Trigonal Hf3ZrCN3 from first principles

The starting structure is that of Hf4CN3 (R-3m), with 1/4 of the Hf replaced by Zr in one ordered arrangement.

Method
The DFT code relaxed the cell in PBE, with the DFT code's soft PAW datasets, plane waves to 420 eV, Gaussian smearing of 0.1 eV. A copy was also relaxed with the machine-learned potential PET-OMAD-S.

Computing times, on virtual CPUs of a shared Intel Xeon (Granite Rapids) server
Method | k-points | One run
PBE | 13×13×13 | 85 s on 6 CPUs
r2SCAN | 13×13×13 | 3.2 min on 2 CPUs
PET-OMAD-S | n/a | under 1 s on 1 CPU
One run is the wall time to compute the 8-atom cell from scratch, at fixed geometry with those k-points, plus any analysis of its bands, orbitals and charges, which differs between methods.

The density of states is a broadened average over interpolated bands, and can be 20% or more from the value at the Fermi level itself. The formation energy's elemental references include diamond-cubic C.

Structure
The crystal is trigonal (R3m). Its primitive cell in extended XYZ format, in Å:
8
Lattice="1.622 2.8095 0 -1.622 2.8095 0 0 -1.873 10.6003" pbc="T T T"
C 0 0 0.009
N 0 3.746 2.689
N 0 1.873 5.249
N 0 0 7.953
Zr 0 3.746 6.604
Hf 0 0 3.997
Hf 0 1.873 9.295
Hf 0 1.873 1.305

Stability
At 0 K, PET-OMAD-S finds no imaginary vibration in a supercell of 32 atoms.

Properties
Property | Method and value
Formation energy (eV/atom) | PBE gives −1.543, PET-OMAD-S gives −1.758
Volume per atom (Å³) | PBE gives 12.08, PET-OMAD-S gives 11.70
Bulk modulus (GPa) | PET-OMAD-S gives 250
Density of states at E_F (states/eV per atom) | PBE gives 0.29

It has no band gap in PBE, and the states at the Fermi level are mainly Hf d and Zr d.